Relaxed structures: LaScPd2Ga2

Films of LaScPd2Ga2 with (10-10) faces were cut to different thicknesses. Each has the bulk's composition, and bare surfaces. The in-plane lattice was held at the bulk's, and all atoms relaxed.

LaScPd2Ga2 (P-3m1), relaxed in r2SCAN+SOC:
{"group": "P-3m1", "cell": {"a": 4.454, "c": 7.003}, "sites": [["Ga", "2d", "1/3", "2/3", 0.6984], ["La", "1a", 0, 0, 0], ["Pd", "2d", "1/3", "2/3", 0.3015], ["Sc", "1b", 0, 0, 0.5]]}

The (10-10) surface of LaScPd2Ga2 (P-3m1), 3.8 Å film, relaxed in r2SCAN:
6
Lattice="4.4562 0 0 0 6.996 0 0 0 15.5588" pbc="T T F"
Ga 0 4.948 6.503
Pd 0 2.343 6.58
La 2.228 0 7.779
Sc 2.228 3.498 7.779
Pd 0 4.653 8.978
Ga 0 2.048 9.056

The (10-10) surface of LaScPd2Ga2 (P-3m1), 3.8 Å film, relaxed in PBEsol:
6
Lattice="4.4319 0 0 0 6.8408 0 0 0 15.5588" pbc="T T F"
Ga 0 4.828 6.45
Pd 0 2.216 6.627
La 2.216 0 7.779
Sc 2.216 3.42 7.779
Pd 0 4.624 8.931
Ga 0 2.013 9.109

The (10-10) surface of LaScPd2Ga2 (P-3m1), 3.8 Å film, relaxed in r2SCAN+SOC:
6
Lattice="4.4539 0 0 0 7.0031 0 0 0 15.5588" pbc="T T F"
Ga 0 4.951 6.506
Pd 0 2.345 6.578
La 2.227 0 7.779
Sc 2.227 3.502 7.779
Pd 0 4.658 8.981
Ga 0 2.052 9.053

The (10-10) surface of LaScPd2Ga2 (P-3m1), 7.7 Å film, relaxed in r2SCAN:
12
Lattice="4.4562 0 0 0 6.996 0 0 0 19.397" pbc="T T F"
Ga 0 4.506 6.697
Pd 0 2.09 7.027
La 2.228 6.891 7.072
Sc 2.228 3.359 8.368
Pd 0 5.472 9.009
Ga 0 1.155 9.284
Ga 2.228 5.841 10.113
Pd 2.228 1.524 10.388
Sc 0 3.637 11.029
La 0 0.105 12.325
Pd 2.228 4.906 12.37
Ga 2.228 2.49 12.7

The (10-10) surface of LaScPd2Ga2 (P-3m1), 7.7 Å film, relaxed in PBEsol:
12
Lattice="4.4319 0 0 0 6.8408 0 0 0 19.397" pbc="T T F"
Ga 0 4.401 6.647
Pd 0 2.004 7.029
La 2.216 6.746 7.087
Sc 2.216 3.265 8.371
Pd 0 5.332 8.976
Ga 0 1.116 9.302
Ga 2.216 5.725 10.095
Pd 2.216 1.509 10.421
Sc 0 3.576 11.026
La 0 0.095 12.31
Pd 2.216 4.837 12.368
Ga 2.216 2.439 12.75

The (10-10) surface of LaScPd2Ga2 (P-3m1), 7.7 Å film, relaxed in r2SCAN+SOC:
12
Lattice="4.4539 0 0 0 7.0031 0 0 0 19.397" pbc="T T F"
Ga 0 4.519 6.696
Pd 0 2.103 7.028
La 2.227 6.905 7.075
Sc 2.227 3.364 8.369
Pd 0 5.479 9.009
Ga 0 1.155 9.282
Ga 2.227 5.848 10.115
Pd 2.227 1.524 10.388
Sc 0 3.639 11.028
La 0 0.098 12.322
Pd 2.227 4.9 12.369
Ga 2.227 2.484 12.701

The (10-10) surface of LaScPd2Ga2 (P-3m1), 11.5 Å film, relaxed in r2SCAN:
18
Lattice="4.4562 0 0 0 6.996 0 0 0 23.2352" pbc="T T F"
Ga 0 4.702 6.49
Pd 0 2.22 6.647
La 2.228 6.896 7.766
Sc 2.228 3.44 7.863
Ga 0 1.984 9.097
Pd 0 4.956 9.062
Pd 2.228 2.088 10.322
Ga 2.228 4.918 10.342
La 0 0 11.618
Sc 0 3.498 11.618
Ga 2.228 2.078 12.893
Pd 2.228 4.908 12.914
Ga 0 5.012 14.138
Pd 0 2.04 14.173
Sc 2.228 3.556 15.372
La 2.228 0.1 15.469
Pd 0 4.776 16.589
Ga 0 2.294 16.745

The (10-10) surface of LaScPd2Ga2 (P-3m1), 11.5 Å film, relaxed in PBEsol:
18
Lattice="4.4319 0 0 0 6.8408 0 0 0 23.2352" pbc="T T F"
Ga 0 4.623 6.493
Pd 0 2.137 6.669
La 2.216 6.761 7.786
Sc 2.216 3.355 7.861
Ga 0 1.946 9.116
Pd 0 4.857 9.068
Pd 2.216 2.027 10.334
Ga 2.216 4.82 10.341
La 0 0 11.618
Sc 0 3.42 11.618
Ga 2.216 2.021 12.895
Pd 2.216 4.814 12.901
Ga 0 4.895 14.12
Pd 0 1.983 14.167
La 2.216 0.08 15.45
Sc 2.216 3.485 15.374
Pd 0 4.704 16.566
Ga 0 2.218 16.742

The (10-10) surface of LaScPd2Ga2 (P-3m1), 11.5 Å film, relaxed in r2SCAN+SOC:
18
Lattice="4.4539 0 0 0 7.0031 0 0 0 23.2352" pbc="T T F"
Ga 0 4.713 6.496
Pd 0 2.228 6.648
La 2.227 6.904 7.767
Sc 2.227 3.443 7.862
Ga 0 1.986 9.097
Pd 0 4.957 9.067
Pd 2.227 2.091 10.323
Ga 2.227 4.921 10.342
La 0 0 11.618
Sc 0 3.502 11.618
Ga 2.227 2.082 12.893
Pd 2.227 4.913 12.912
Ga 0 5.017 14.138
Pd 0 2.046 14.168
Sc 2.227 3.56 15.373
La 2.227 0.099 15.469
Pd 0 4.776 16.588
Ga 0 2.29 16.739

The (10-10) surface of LaScPd2Ga2 (P-3m1), 15.4 Å film, relaxed in r2SCAN:
24
Lattice="4.4562 0 0 0 6.996 0 0 0 27.0735" pbc="T T F"
Ga 0 4.694 6.516
Pd 0 2.205 6.639
La 2.228 6.885 7.75
Sc 2.228 3.418 7.87
Ga 0 1.946 9.087
Pd 0 4.974 9.076
Pd 2.228 2.101 10.332
Ga 2.228 4.956 10.331
Sc 0 3.525 11.554
La 0 0.022 11.671
Ga 2.228 2.156 12.909
Pd 2.228 4.89 12.895
Pd 0 2.106 14.178
Ga 0 4.84 14.165
La 2.228 6.974 15.403
Sc 2.228 3.471 15.52
Ga 0 2.04 16.742
Pd 0 4.895 16.742
Pd 2.228 2.022 17.997
Ga 2.228 5.05 17.987
Sc 0 3.578 19.203
La 0 0.111 19.323
Pd 2.228 4.791 20.434
Ga 2.228 2.302 20.557

The (10-10) surface of LaScPd2Ga2 (P-3m1), 15.4 Å film, relaxed in PBEsol:
24
Lattice="4.4319 0 0 0 6.8408 0 0 0 27.0735" pbc="T T F"
Ga 0 4.607 6.519
Pd 0 2.116 6.673
La 2.216 6.747 7.772
Sc 2.216 3.334 7.872
Ga 0 1.907 9.116
Pd 0 4.865 9.086
Pd 2.216 2.034 10.347
Ga 2.216 4.851 10.339
Sc 0 3.447 11.571
La 0 0.013 11.675
Ga 2.216 2.089 12.907
Pd 2.216 4.799 12.895
Pd 0 2.041 14.178
Ga 0 4.752 14.166
La 2.216 6.827 15.398
Sc 2.216 3.394 15.502
Ga 0 1.99 16.735
Pd 0 4.807 16.727
Pd 2.216 1.976 17.988
Ga 2.216 4.934 17.957
Sc 0 3.507 19.202
La 0 0.094 19.301
Pd 2.216 4.725 20.4
Ga 2.216 2.234 20.555

The (10-10) surface of LaScPd2Ga2 (P-3m1), 15.4 Å film, relaxed in r2SCAN+SOC:
24
Lattice="4.4539 0 0 0 7.0031 0 0 0 27.0735" pbc="T T F"
Ga 0 4.701 6.518
Pd 0 2.213 6.641
La 2.227 6.894 7.755
Sc 2.227 3.424 7.872
Ga 0 1.949 9.088
Pd 0 4.978 9.077
Pd 2.227 2.103 10.333
Ga 2.227 4.959 10.333
Sc 0 3.527 11.555
La 0 0.021 11.67
Ga 2.227 2.156 12.908
Pd 2.227 4.893 12.895
Pd 0 2.11 14.178
Ga 0 4.847 14.165
La 2.227 6.982 15.404
Sc 2.227 3.476 15.518
Ga 0 2.044 16.74
Pd 0 4.9 16.741
Pd 2.227 2.025 17.996
Ga 2.227 5.054 17.986
Sc 0 3.58 19.201
La 0 0.109 19.319
Pd 2.227 4.791 20.432
Ga 2.227 2.302 20.555
